Trigonal Ti3Co4Ag from first principles

This crystal was built from Ti3Co4Cu (R-3m) by replacing Cu by Ag.

Structure relaxed by r2SCAN in our DFT code. Relaxed separately: PBEsol (our DFT code) and the machine-learned potential PET-OMat-S.

Computing times, on virtual CPUs of a shared AMD EPYC server
Method | k-points | One run
r2SCAN (our DFT code) | 10×10×10 | 75 s on 1 CPU
PBEsol (our DFT code) | 10×10×10 | 51 s on 1 CPU
r2SCAN (our DFT code, second run) | 10×10×10 | 71 s on 2 CPUs
rMS-RPBEl (VASP) | 10×10×10 | not given
PET-OMat-S | n/a | under 1 s on 1 CPU
One run is the wall time to compute the 8-atom cell from scratch, at fixed geometry with those k-points, plus any analysis of its bands, orbitals and charges, which differs between methods.

The properties listed below are for a state with no moment on Co. The density of states is a broadened average over interpolated bands, and can be 20% or more from the value at the Fermi level itself.

The crystal is trigonal (R-3m). Its primitive cell in JSON:
{"lattice_angstrom": [[2.0817, 3.6056, 0.0], [-2.0817, 3.6056, 0.0], [0.0, -2.4037, 6.8368]], "species": ["Ti", "Ti", "Ti", "Co", "Co", "Co", "Co", "Ag"], "fractional": [[0.0, 0.0, 0.0], [0.2443, 0.2443, 0.733], [0.7557, 0.7557, 0.267], [0.1145, 0.1145, 0.3436], [0.8855, 0.8855, 0.6564], [0.3692, 0.3692, 0.1077], [0.6308, 0.6308, 0.8923], [0.5, 0.5, 0.5]]}

Property | Method and value
Formation energy (eV/atom) | r2SCAN gives −0.144, PBEsol gives −0.284, PET-OMat-S gives −0.258
Volume per atom (Å³) | r2SCAN gives 12.83, PBEsol gives 12.61, PET-OMat-S gives 13.19
Bulk modulus (GPa) | r2SCAN gives 192, PBEsol gives 196, PET-OMat-S gives 161
Density of states at E_F (states/eV per atom) | r2SCAN gives 0.75, PBEsol gives 0.80
Shear modulus (GPa) | r2SCAN gives 52, PBEsol gives 47, PET-OMat-S gives 50
Debye temperature from elasticity (K) | r2SCAN gives 370, PBEsol gives 350, PET-OMat-S gives 363

It has no band gap in r2SCAN, and the states at the Fermi level are mainly Co d and Ti d.

At 0 K, PBEsol finds no imaginary vibration at the zone centre.